Crystal record: WTi3O8 (P2/m)

The starting structure is that of TiO2 (P4_2/mnm), with 1/4 of the Ti replaced by W in one ordered arrangement.

How was it computed?
We optimised the atoms and lattice with plane-wave PBEsol in Quantum ESPRESSO, keeping the symmetry. For comparison we relaxed it with the machine-learned potential PET-MAD-S 1.6.

Computing times, on virtual CPUs of a shared server
Method | k-points | One run
PBEsol (Quantum ESPRESSO) | 7×11×4 | 3.7 min on 8 CPUs
TPSS (VASP) | 7×11×4 | not given
PET-MAD-S 1.6 | n/a | under 1 s on 1 CPU
One run is the wall time to compute the 12-atom cell from scratch, at fixed geometry with those k-points, plus any analysis of its bands, orbitals and charges, which differs between methods.

The density of states is a broadened average over interpolated bands, and can be 20% or more from the value at the Fermi level itself. The orbitals' densities at the program's own Fermi level add up to more than the PBEsol density of states. Two such values in three are over 10% too low, and some by half. The k-mesh alone can make changes of about 3% in the density of states, so its trend here is hardly resolved.

Where are the atoms?
{"space_group": "P2/m (No. 10)", "abc_angstrom": [4.675, 2.904, 9.34], "angles": [90, 90.9, 90], "sites": [["O", "2n", 0.3111, 0.5, 0.6499], ["O", "2m", 0.7857, 0, 0.1035], ["O", "2m", 0.1887, 0, 0.4016], ["O", "2n", 0.2919, 0.5, 0.1502], ["Ti", "2m", 0.4946, 0, 0.2591], ["Ti", "1f", 0, 0.5, 0.5], ["W", "1b", 0, 0.5, 0]]}

What is known of its stability?
At 0 K, local-orbital PBEsol in the program SIESTA finds no imaginary vibration at the zone centre, though PET-MAD-S 1.6 finds it unstable, with imaginary vibration in a supercell of 48 atoms (down to 392i cm⁻¹).

What does the calculation predict?
Property | PBEsol | PET-MAD-S 1.6
Formation energy (eV/atom) | −2.824 | n/a
Volume per atom (Å³) | 10.56 | 10.62
Bulk modulus (GPa) | n/a | 223
Density of states within 0.4 eV of E_F (states/eV per atom) | 0.40 | n/a

It has no band gap in PBEsol, and the states at the Fermi level are mainly Ti d and W d. The tight-binding model GFN1-xTB has no result, as it failed a test of convergence.